Relaxed structures: AlTaO4

In AlTaO4, every Al atom was replaced by Sc or Y. Each began in the structure of AlTaO4, and the atoms and the lattice relaxed within its symmetry.

AlTaO4 (Cmmm), relaxed in PBE (VASP):
{"group": "Cmmm", "cell": {"a": 6.44, "b": 6.589, "c": 3.004}, "sites": [["Al", "2c", 0, 0.5, 0.5], ["O", "4g", 0.1915, 0.5, 0], ["O", "4j", 0, 0.2005, 0.5], ["Ta", "2a", 0, 0, 0]]}

AlTaO4 (Cmmm), relaxed in WC (GPAW):
{"group": "Cmmm", "cell": {"a": 6.399, "b": 6.529, "c": 2.988}, "sites": [["Al", "2c", 0, 0.5, 0.5], ["O", "4g", 0.1919, 0.5, 0], ["O", "4j", 0, 0.2009, 0.5], ["Ta", "2a", 0, 0, 0]]}

ScTaO4 (Cmmm), relaxed in WC (GPAW):
{"group": "Cmmm", "cell": {"a": 6.656, "b": 6.848, "c": 3.112}, "sites": [["O", "4g", 0.2055, 0.5, 0], ["O", "4j", 0, 0.1874, 0.5], ["Sc", "2c", 0, 0.5, 0.5], ["Ta", "2a", 0, 0, 0]]}

ScTaO4 (Cmmm), relaxed in r2SCAN (GPAW):
{"group": "Cmmm", "cell": {"a": 6.661, "b": 6.86, "c": 3.12}, "sites": [["O", "4g", 0.2063, 0.5, 0], ["O", "4j", 0, 0.1864, 0.5], ["Sc", "2c", 0, 0.5, 0.5], ["Ta", "2a", 0, 0, 0]]}

YTaO4 (Cmmm), unstable to distortion according to a learned potential, relaxed in WC (GPAW):
{"group": "Cmmm", "cell": {"a": 6.899, "b": 7.106, "c": 3.212}, "sites": [["O", "4g", 0.2175, 0.5, 0], ["O", "4j", 0, 0.1785, 0.5], ["Ta", "2a", 0, 0, 0], ["Y", "2c", 0, 0.5, 0.5]]}

YTaO4 (Cmmm), unstable to distortion according to a learned potential, relaxed in r2SCAN (GPAW):
{"group": "Cmmm", "cell": {"a": 6.913, "b": 7.13, "c": 3.22}, "sites": [["O", "4g", 0.2187, 0.5, 0], ["O", "4j", 0, 0.1775, 0.5], ["Ta", "2a", 0, 0, 0], ["Y", "2c", 0, 0.5, 0.5]]}

ScTaO4 (Cmmm), held on the lattice of AlTaO4, relaxed in PBE (VASP):
{"group": "Cmmm", "cell": {"a": 6.44, "b": 6.588, "c": 3.004}, "sites": [["O", "4g", 0.2044, 0.5, 0], ["O", "4j", 0, 0.1932, 0.5], ["Sc", "2c", 0, 0.5, 0.5], ["Ta", "2a", 0, 0, 0]]}

ScTaO4 (Cmmm), held on the lattice of AlTaO4, relaxed in WC (GPAW):
{"group": "Cmmm", "cell": {"a": 6.399, "b": 6.529, "c": 2.988}, "sites": [["O", "4g", 0.2037, 0.5, 0], ["O", "4j", 0, 0.1937, 0.5], ["Sc", "2c", 0, 0.5, 0.5], ["Ta", "2a", 0, 0, 0]]}

ScTaO4 (Cmmm), held on the lattice of AlTaO4, relaxed in r2SCAN (GPAW):
{"group": "Cmmm", "cell": {"a": 6.386, "b": 6.511, "c": 2.99}, "sites": [["O", "4g", 0.2042, 0.5, 0], ["O", "4j", 0, 0.193, 0.5], ["Sc", "2c", 0, 0.5, 0.5], ["Ta", "2a", 0, 0, 0]]}
